Crystal record: CoPtIn4 (Pmmm)

This crystal was modelled from RhIn2 (P4/mmm) by making a 2 + 2 superlattice of Rh and Co (100) planes, then replacing Rh by Pt.

Method
r2SCAN: meta-GGA DFT (VASP), gave the structure
PBEsol: plane-wave DFT (VASP), relaxed for itself

Computing times, on virtual CPUs of a shared Intel Xeon server
Method | k-points | One run
r2SCAN (VASP) | 11×8×2 | not given
PBEsol (VASP) | 11×8×2 | not given
PBEsol+DMFT (w2dynamics) | 12×8×2 | 15 min on 8 CPUs
One run is the wall time to compute the 12-atom cell from scratch, at fixed geometry with those k-points, plus any analysis of its bands, orbitals and charges, which differs between methods. DMFT's k-points and times are for primitive cells, which can have fewer atoms, and one run covers its bands and all the iterations of its loop.

A machine-learned potential finds that this structure, once disturbed, distorts and gains at least 62 meV per atom. r2SCAN tends to overstate a metal's moments. The spins were started parallel, and another order may lie lower.

Structure
The crystal is orthorhombic (Pmmm). Its primitive cell in JSON:
{"lattice_angstrom": [[0.0, -3.012, 0.0], [-4.5352, 0.0, 0.0], [0.0, 0.0, -18.311]], "species": ["Co", "Co", "Pt", "Pt", "In", "In", "In", "In", "In", "In", "In", "In"], "fractional": [[0.0, 0.0, 0.9955], [0.0, 0.0, 0.7545], [0.0, 0.0, 0.2379], [0.0, 0.0, 0.5121], [0.5, 0.5, 0.9922], [0.5, 0.5, 0.2624], [0.5, 0.5, 0.4876], [0.5, 0.5, 0.7578], [0.5, 0.0, 0.875], [0.5, 0.0, 0.1127], [0.5, 0.0, 0.375], [0.5, 0.0, 0.6373]]}

Stability
At 0 K, the machine-learned potential MACE-MPA-0 finds it unstable, with imaginary vibration in a supercell of 48 atoms (down to 40i cm⁻¹).

Properties
Property | Method and value
Formation energy (eV/atom) | r2SCAN gives −0.151, PBEsol gives −0.126
Spin moment per atom (μB) | r2SCAN gives 0.11, PBEsol gives 0.04
Volume per atom (Å³) | r2SCAN gives 20.84, PBEsol gives 20.41

It has no band gap in r2SCAN. Dynamical mean-field theory (PBEsol+DMFT in w2dynamics; U = 7.3 eV and J = 0.88 eV on Co d) describes the paramagnet at 600 K. Such results depend on U and J. The paramagnet is a Fermi liquid. It has a mass enhancement of 1.3 and no large unscreened d moment.